Orthorhombic TiZrW2N4 from first principles

This crystal was built from TiNbW2N4 (Amm2; itself made from NbN by substitution) by replacing Nb by Zr.

How was it computed?
The geometry is from r2SCAN (500 eV cutoff) under symmetry constraints. Values from the hybrid HSE06, PBEsol and the machine-learned potential PET-OMAD-S follow a separate relaxation.

Computing times, on virtual CPUs of a shared AMD EPYC server
Method | k-points | One run
r2SCAN | 13×8×8 | 94 s on 1 CPU
PBEsol | 13×8×8 | 61 s on 1 CPU
r2SCAN+SOC | 13×8×8 | 68 s on 2 CPUs
HSE06 | 11×7×7 | 56 s on 6 CPUs
PET-OMAD-S | n/a | under 1 s on 1 CPU
PBEsol+DMFT (w2dynamics) | 14×8×8 | not given
One run is the wall time to compute the 8-atom cell from scratch, at fixed geometry with those k-points, plus any analysis of its bands, orbitals and charges, which differs between methods. DMFT's k-points and times are for primitive cells, which can have fewer atoms, and one run covers its bands and all the iterations of its loop.

HSE06 tends to make a metal's bands too wide and its moments too large, so a GGA is often nearer to measurement. The density of states is a broadened average over interpolated bands, and can be 20% or more from the value at the Fermi level itself.

Where are the atoms?
The crystal is orthorhombic (Amm2). Its primitive cell in extended XYZ format, in Å:
8
Lattice="2.902 0 0 0 2.8567 5.0633 0 -2.8567 5.0633" pbc="T T T"
N 0 -1.51 5.927
N 1.451 -1.5 3.345
N 0 1.51 5.927
N 1.451 1.5 3.345
Ti 1.451 0 6.803
Zr 0 0 4.247
W 1.451 0 1.647
W 0 0 9.264

What does the calculation predict?
Property | Method and value
Formation energy (eV/atom) | r2SCAN gives −1.102, HSE06 gives −1.017, PBEsol gives −1.140, PET-OMAD-S gives −1.153
Volume per atom (Å³) | r2SCAN gives 10.49, HSE06 gives 10.34, PBEsol gives 10.31, PET-OMAD-S gives 10.35
Bulk modulus (GPa) | PBEsol gives 329, PET-OMAD-S gives 296
Density of states at E_F (states/eV per atom) | r2SCAN gives 0.14, HSE06 gives 0.05, PBEsol gives 0.18
Shear modulus (GPa) | PBEsol gives 226, PET-OMAD-S gives 196
Debye temperature from elasticity (K) | PBEsol gives 676, PET-OMAD-S gives 631

It has no band gap in r2SCAN, and the states at the Fermi level are mainly Ti d, W d and Zr d. It has none in HSE06 either. Dynamical mean-field theory (PBEsol+DMFT in w2dynamics; U = 4.6 eV and J = 0.57 eV on Ti d; a static U of 6 eV on N p) describes the paramagnet at 600 K. Such results depend on U and J, and some true Mott insulators stay metals. The paramagnet is a Fermi liquid. It has a mass enhancement of 1.1 and no large unscreened d moment.

What is known of its stability?
At 0 K, r2SCAN finds no imaginary vibration in a supercell of 160 atoms.